Relaxed structures: Pb2ZrTiO6

In Pb2ZrTiO6, every Pb atom was replaced by Mg, Ge, Sr or Ba. Each began in the structure of Pb2ZrTiO6, and the atoms and the lattice relaxed within its symmetry.

Mg2ZrTiO6 (I4mm), unstable to distortion according to a learned potential, relaxed in r2SCAN (VASP):
{"group": "I4mm", "cell": {"a": 5.35, "c": 9.41}, "sites": [["Mg", "4b", 0, 0.5, 0.1311], ["O", "2a", 0, 0, 0.5025], ["O", "2a", 0, 0, 0.9644], ["O", "8c", 0.2473, 0.2473, 0.7195], ["Ti", "2a", 0, 0, 0.7806], ["Zr", "2a", 0, 0, 0.3023]]}

Ba2ZrTiO6 (I4/mmm), relaxed in r2SCAN (VASP):
{"group": "I4/mmm", "cell": {"a": 5.795, "c": 8.195}, "sites": [["Ba", "4d", 0, 0.5, 0.25], ["O", "4e", 0, 0, 0.2572], ["O", "8h", 0.2428, 0.2428, 0.5], ["Ti", "2b", 0, 0, 0.5], ["Zr", "2a", 0, 0, 0]]}

Ba2ZrTiO6 (started in I4/mmm), relaxed in PBEsol (VASP):
{"group": "Fm-3m", "cell": {"a": 8.146}, "sites": [["Ba", "8c", 0.25, 0.25, 0.25], ["O", "24e", 0, 0, 0.2428], ["Ti", "4a", 0, 0, 0], ["Zr", "4b", 0, 0, 0.5]]}
